Computed properties of SrSc2HfO6 (P4/mmm)

The starting structure is that of LaAlO3 (Pm-3m), with La replaced by equal parts of Sr and Hf and Al replaced by Sc in one ordered arrangement.

The geometry is from PBE (GPAW, 800 eV cutoff) under symmetry constraints. Single-point runs followed with G0W0@PBE (VASP) and mBJ (VASP). Values from the machine-learned potential SevenNet-0 follow a separate relaxation.

Computing times, on virtual CPUs of a shared Intel Xeon (Granite Rapids) server
Method | k-points | One run
PBE (GPAW) | 6×6×3 | 3.3 min on 4 CPUs
mBJ (VASP) | 6×6×3 | not given
HSEsol (VASP) | 4×4×2 | not given
G0W0@PBE (VASP) | 3×3×2 | not given
SevenNet-0 | n/a | under 1 s on 1 CPU
One run is the wall time to compute the 10-atom cell from scratch, at fixed geometry with those k-points, plus any analysis of its bands, orbitals and charges, which differs between methods.

A machine-learned potential finds that this structure, once disturbed, distorts and gains at least 482 meV per atom. The G0W0@PBE k-mesh misses a band edge, which was reached by a step of 0.21 eV along the PBE bands.

Property | Method and value
Band gap (eV) | PBE gives 1.65, G0W0@PBE gives 2.57, mBJ gives 2.70
Formation energy (eV/atom) | PBE gives −2.833, SevenNet-0 gives −2.881
Volume per atom (Å³) | PBE gives 12.79, SevenNet-0 gives 12.83
Harmonic-mean electron mass (m_e) | PBE gives 0.655, mBJ gives 0.858
Harmonic-mean hole mass (m_e) | PBE gives 1.03

In PBE the gap is indirect; the valence edge is mainly O p; the conduction edge is mainly Hf d.

At 0 K, SevenNet-0 finds it unstable, with imaginary vibration at the zone centre (down to 282i cm⁻¹).

data_SrSc2HfO6
_symmetry_space_group_name_H-M 'P4/mmm'
_symmetry_Int_Tables_number 123
_cell_length_a 3.957
_cell_length_b 3.957
_cell_length_c 8.17
_cell_angle_alpha 90
_cell_angle_beta 90
_cell_angle_gamma 90
loop_
_atom_site_label
_atom_site_fract_x
_atom_site_fract_y
_atom_site_fract_z
O1 0 0.5 0.3043
O2 0 0 0
O3 0 0 0.5
Sc1 0 0 0.2598
Sr1 0.5 0.5 0
Hf1 0.5 0.5 0.5

Sr has 4 O at 2.80 Å; Sc has 6 O at 1.96 to 2.12 Å.